Relaxed structures: ScInAlN3

One point defect at a time was put into ScInAlN3: N vacancy (next to 1 Al, 3 In and 2 Sc); In vacancy (site 2 of 2). The perfect cell has 48 atoms. Its lattice was held, and the atoms relaxed.

ScInAlN3 (P2/m), relaxed in r2SCAN+D3(BJ):
{"group": "P2/m", "cell": {"a": 5.404, "b": 3.117, "c": 7.639, "beta": 90.04}, "sites": [["Al", "2m", 0.3362, 0, 0.8381], ["In", "1c", 0, 0, 0.5], ["In", "1h", 0.5, 0.5, 0.5], ["N", "1a", 0, 0, 0], ["N", "1e", 0.5, 0.5, 0], ["N", "2m", 0.3437, 0, 0.3191], ["N", "2n", 0.1814, 0.5, 0.6875], ["Sc", "2n", 0.1691, 0.5, 0.161]]}

A neutral N vacancy (next to 1 Al, 3 In and 2 Sc) in ScInAlN3 (P2/m), 48-atom cell, relaxed in r2SCAN:
47
Lattice="5.4279 -6.2578 0.0011 5.4279 6.2578 0.0011 -5.4264 0 7.6676" pbc="T T T"
N 8.126 -1.575 0.007
N 5.453 0 0.002
N 8.126 1.575 0.007
Sc 4.508 -4.697 1.228
Al 1.841 0 1.195
Al 7.233 0 1.222
Sc 4.508 4.697 1.228
Al 7.249 -3.081 1.283
Sc 4.524 -1.574 1.261
Sc 4.524 1.574 1.261
Al 7.249 3.081 1.283
N 6.424 -1.597 2.34
N 6.424 1.597 2.34
N 1.003 -1.561 2.367
N 1.003 1.561 2.367
N 3.551 -3.143 2.456
N 3.613 0 2.481
N 8.985 0 2.451
N 3.551 3.143 2.456
In 2.679 -4.738 3.85
In 5.409 -3.131 3.828
In 2.72 -1.564 3.826
In 0.011 0 3.815
In 2.72 1.564 3.826
In 5.409 3.131 3.828
In 2.679 4.738 3.85
In 5.498 0 3.903
N 1.846 -3.169 5.203
N 1.867 0 5.211
N 1.846 3.169 5.203
N 4.394 -1.616 5.309
N -1.01 -1.523 5.279
N -1.01 1.523 5.279
N 4.394 1.616 5.309
Al -1.832 -3.096 6.425
Sc 0.941 -1.57 6.434
Al 3.61 0 6.418
Sc 0.941 1.57 6.434
Al -1.832 3.096 6.425
Sc 0.859 -4.638 6.462
Sc 0.859 4.638 6.462
Al -1.619 0 6.562
N -2.685 -1.487 7.604
N 5.417 0 7.625
N -2.685 1.487 7.604
N -0.01 -3.134 7.654
N -0.01 3.134 7.654

A neutral N vacancy (next to 1 Al, 3 In and 2 Sc) in ScInAlN3 (P2/m), 48-atom cell, relaxed in PBEsol:
47
Lattice="5.4138 -6.2435 0.0016 5.4138 6.2435 0.0016 -5.4115 0 7.6405" pbc="T T T"
N 5.441 0 0.006
Sc 4.497 -4.686 1.231
Al 1.823 0 1.183
Al 7.213 0 1.211
Sc 4.497 4.686 1.231
Al 7.229 -3.089 1.261
Sc 4.516 -1.568 1.264
Sc 4.516 1.568 1.264
Al 7.229 3.089 1.261
N 6.409 -1.596 2.326
N 6.409 1.596 2.326
N 3.546 -3.136 2.439
N 1 -1.555 2.355
N 8.963 0 2.437
N 1 1.555 2.355
N 3.546 3.136 2.439
N 3.614 0 2.472
In 2.673 -4.723 3.833
In 5.398 -3.124 3.813
In 2.715 -1.559 3.813
In 0.01 0 3.803
In 2.715 1.559 3.813
In 5.398 3.124 3.813
In 2.673 4.723 3.833
In 5.493 0 3.895
N 1.84 -3.159 5.194
N 1.855 0 5.199
N 1.84 3.159 5.194
N 4.389 -1.607 5.295
N -1.014 -1.518 5.268
N -1.014 1.518 5.268
N 4.389 1.607 5.295
Sc 0.853 -4.624 6.437
Al -1.826 -3.094 6.414
Sc 0.935 -1.564 6.407
Al 3.602 0 6.408
Sc 0.935 1.564 6.407
Al -1.826 3.094 6.414
Sc 0.853 4.624 6.437
Al -1.622 0 6.542
N -0.008 -3.128 7.628
N 2.698 -1.568 7.641
N -2.684 -1.492 7.584
N 5.411 0 7.604
N -2.684 1.492 7.584
N 2.698 1.568 7.641
N -0.008 3.128 7.628

A neutral N vacancy (next to 1 Al, 3 In and 2 Sc) in ScInAlN3 (P2/m), 48-atom cell, relaxed in r2SCAN+D3(BJ):
47
Lattice="5.404 -6.2341 0.0021 5.404 6.2341 0.0021 -5.401 0 7.6371" pbc="T T T"
N 8.092 -1.572 0.005
N 5.432 0 0.006
N 8.092 1.572 0.005
Sc 4.491 -4.68 1.225
Al 1.834 0 1.191
Al 7.2 0 1.217
Sc 4.491 4.68 1.225
Al 7.217 -3.072 1.275
Sc 4.505 -1.568 1.258
Sc 4.505 1.568 1.258
Al 7.217 3.072 1.275
N 6.394 -1.589 2.334
N 6.394 1.589 2.334
N 3.534 -3.133 2.449
N 0.997 -1.556 2.358
N 8.942 0 2.444
N 0.997 1.556 2.358
N 3.534 3.133 2.449
N 3.594 0 2.471
In 2.665 -4.723 3.839
In 5.386 -3.121 3.812
In 2.708 -1.559 3.812
In 0.011 0 3.8
In 2.708 1.559 3.812
In 5.386 3.121 3.812
In 2.665 4.723 3.839
In 5.473 0 3.889
N 1.841 -3.155 5.182
N 1.862 0 5.191
N 1.841 3.155 5.182
N 4.383 -1.606 5.284
N -1.006 -1.516 5.261
N -1.006 1.516 5.261
N 4.383 1.606 5.284
Sc 0.859 -4.624 6.434
Al -1.822 -3.089 6.405
Sc 0.935 -1.564 6.408
Al 3.597 0 6.397
Sc 0.935 1.564 6.408
Al -1.822 3.089 6.405
Sc 0.859 4.624 6.434
Al -1.612 0 6.539
N -0.008 -3.122 7.625
N -2.672 -1.482 7.575
N 5.393 0 7.597
N -2.672 1.482 7.575
N -0.008 3.122 7.625

A neutral In vacancy (site 2 of 2) in ScInAlN3 (P2/m), 48-atom cell, spin-polarized, relaxed in r2SCAN:
{"group": "C2/m", "cell": {"a": 10.856, "b": 12.516, "c": 9.393, "beta": 125.28}, "sites": [["Al", "8j", 0.239, 0.1191, 0.8254], ["Al", "8j", 0.2484, 0.1275, 0.1618], ["In", "2d", 0, 0.5, 0.5], ["In", "4h", 0, 0.2456, 0.5], ["In", "8j", 0.2388, 0.1207, 0.5005], ["N", "4e", 0.25, 0.25, 0], ["N", "4g", 0, 0.1262, 0], ["N", "4g", 0, 0.3768, 0], ["N", "4i", 0.2385, 0.5, 0.3022], ["N", "4i", 0.2465, 0, 0.3139], ["N", "4i", 0.2472, 0, 0.9986], ["N", "8j", 0.0144, 0.3753, 0.6818], ["N", "8j", 0.015, 0.1286, 0.6902], ["N", "8j", 0.2477, 0.2512, 0.3135], ["Sc", "4i", 0.0027, 0, 0.834], ["Sc", "4i", 0.0075, 0.5, 0.8405], ["Sc", "8j", 0.0041, 0.2524, 0.8398]]}

A neutral In vacancy (site 2 of 2) in ScInAlN3 (P2/m), 48-atom cell, spin-polarized, relaxed in PBEsol:
{"group": "C2/m", "cell": {"a": 10.828, "b": 12.487, "c": 9.363, "beta": 125.29}, "sites": [["Al", "8j", 0.2408, 0.1197, 0.8277], ["Al", "8j", 0.2474, 0.127, 0.1608], ["In", "2d", 0, 0.5, 0.5], ["In", "4h", 0, 0.2453, 0.5], ["In", "8j", 0.2388, 0.1205, 0.5008], ["N", "4e", 0.25, 0.25, 0], ["N", "4g", 0, 0.1263, 0], ["N", "4g", 0, 0.3767, 0], ["N", "4i", 0.2383, 0.5, 0.3017], ["N", "4i", 0.2464, 0, 0.3127], ["N", "4i", 0.2474, 0, 0.9995], ["N", "8j", 0.0135, 0.3752, 0.682], ["N", "8j", 0.0149, 0.1282, 0.6908], ["N", "8j", 0.2474, 0.2508, 0.3127], ["Sc", "4i", 0.0025, 0, 0.8335], ["Sc", "4i", 0.0067, 0.5, 0.8397], ["Sc", "8j", 0.0036, 0.2523, 0.8391]]}

A neutral In vacancy (site 2 of 2) in ScInAlN3 (P2/m), 48-atom cell, spin-polarized, relaxed in r2SCAN+D3(BJ):
{"group": "C2/m", "cell": {"a": 10.808, "b": 12.468, "c": 9.354, "beta": 125.25}, "sites": [["Al", "8j", 0.2399, 0.1193, 0.8264], ["Al", "8j", 0.248, 0.1273, 0.1616], ["In", "2d", 0, 0.5, 0.5], ["In", "4h", 0, 0.2454, 0.5], ["In", "8j", 0.2389, 0.1207, 0.5005], ["N", "4e", 0.25, 0.25, 0], ["N", "4g", 0, 0.1261, 0], ["N", "4g", 0, 0.3767, 0], ["N", "4i", 0.2389, 0.5, 0.3024], ["N", "4i", 0.2464, 0, 0.3135], ["N", "4i", 0.2475, 0, 0.9992], ["N", "8j", 0.0141, 0.3752, 0.6815], ["N", "8j", 0.0153, 0.1283, 0.69], ["N", "8j", 0.2475, 0.2509, 0.3133], ["Sc", "4i", 0.0027, 0, 0.8338], ["Sc", "4i", 0.0071, 0.5, 0.84], ["Sc", "8j", 0.0038, 0.2523, 0.8394]]}
